BaCa5As6 (Amm2)

This crystal was derived from CaAs (P-62m) by replacing 16.7% of the Ca by Ba in an ordered pattern.

How was it computed?
Structure relaxed by r2SCAN in the program VASP. Also run on that structure: the hybrid HSE06 (VASP). Relaxed separately: PBEsol (VASP) and the machine-learned potential PET-OMat-S.

Computing times, on virtual CPUs of a shared AMD EPYC server
Method | k-points | One run
r2SCAN (VASP) | 5×5×6 | 4.2 min on 12 CPUs
PBEsol (VASP) | 5×5×6 | 3.3 min on 6 CPUs
SCAN+rVV10 (VASP) | 5×5×6 | 14 min on 4 CPUs
HSE06 (VASP) | 3×3×3 | 13 min on 16 CPUs
PET-OMat-S | n/a | under 1 s on 1 CPU
One run is the wall time to compute the 12-atom cell from scratch, at fixed geometry with those k-points, plus any analysis of its bands, orbitals and charges, which differs between methods.

The density of states is a broadened average over interpolated bands, and can be 20% or more from the value at the Fermi level itself.

Where are the atoms?
The crystal is orthorhombic (Amm2). Its primitive cell in POSCAR format:
BaCa5As6
1.0
0 7.0238 4.0552
0 -6.9833 3.9851
6.0018 0 0
Ba Ca As
1 5 6
Direct
0.3119 0 0
0.6838 0.6853 0
0.9985 0.3147 0
0.6489 0 0.5
0.3494 0.3481 0.5
0.0013 0.6519 0.5
0.9845 0 0.2942
0.9845 0 0.7058
0.3348 0.651 0.2168
0.3348 0.651 0.7832
0.6838 0.349 0.2168
0.6838 0.349 0.7832

What is known of its stability?
At 0 K, PET-OMat-S finds no imaginary vibration in a supercell of 24 atoms. Its r2SCAN energy of mixing from CaAs and BaAs in the P-62m structure is +43 meV/atom.

What does the calculation predict?
Property | Method and value
Band gap (eV) | r2SCAN gives 0.08, HSE06 gives 0.37, PBEsol gives 0.00
Formation energy (eV/atom) | r2SCAN gives −1.247, PBEsol gives −1.055, PET-OMat-S gives −1.030
Volume per atom (Å³) | r2SCAN gives 28.16, PBEsol gives 27.19, PET-OMat-S gives 28.58
Bulk modulus (GPa) | PET-OMat-S gives 41
Density of states within 0.4 eV of E_F (states/eV per atom) | PBEsol gives 0.17